Relaxed structures: Ca2GaSb

Films of Ca2GaSb with (010) faces were cut to different thicknesses. Each has the bulk's composition, and bare surfaces. Indices refer to the conventional cell of the ordered crystal (Amm2). The in-plane lattice was held at the bulk's, and all atoms relaxed.

The (010) surface of Ca2GaSb (Amm2), 4.6 Å film, relaxed in PBEsol (GPAW):
8
Lattice="11.2764 0 0 0 4.1896 0 0 0 15.289" pbc="T T F"
Ca 7.36 0 6.323
Sb 10.488 0 6.544
Ca 3.869 2.095 6.507
Ga 0.835 2.095 7.126
Ga 6.473 2.095 8.163
Sb 4.85 0 8.745
Ca 9.508 2.095 8.782
Ca 1.722 0 8.966

The (010) surface of Ca2GaSb (Amm2), 6.9 Å film, relaxed in PBEsol (GPAW):
12
Lattice="11.2764 0 0 0 4.1896 0 0 0 17.5781" pbc="T T F"
Sb 10.461 0 6.407
Ca 3.939 2.095 6.616
Ca 7.324 0 6.663
Ga 0.864 2.095 6.676
Ca 1.49 0 8.789
Sb 4.667 0 8.789
Ga 6.641 2.095 8.789
Ca 9.686 2.095 8.789
Ca 7.324 0 10.915
Ga 0.864 2.095 10.902
Ca 3.939 2.095 10.962
Sb 10.461 0 11.171

The (010) surface of Ca2GaSb (Amm2), 9.2 Å film, relaxed in PBEsol (GPAW):
16
Lattice="11.2764 0 0 0 4.1896 0 0 0 19.8671" pbc="T T F"
Ca 7.283 0 6.527
Sb 10.459 0 6.508
Ca 3.997 2.095 6.46
Ga 0.88 2.095 6.761
Sb 4.716 0 8.721
Ga 6.602 2.095 8.719
Ca 9.649 2.095 8.846
Ca 1.52 0 8.879
Ca 7.158 0 10.988
Ca 4.011 2.095 11.021
Sb 10.354 0 11.147
Ga 0.964 2.095 11.148
Ga 6.518 2.095 13.107
Ca 1.645 0 13.34
Sb 4.821 0 13.36
Ca 9.635 2.095 13.407
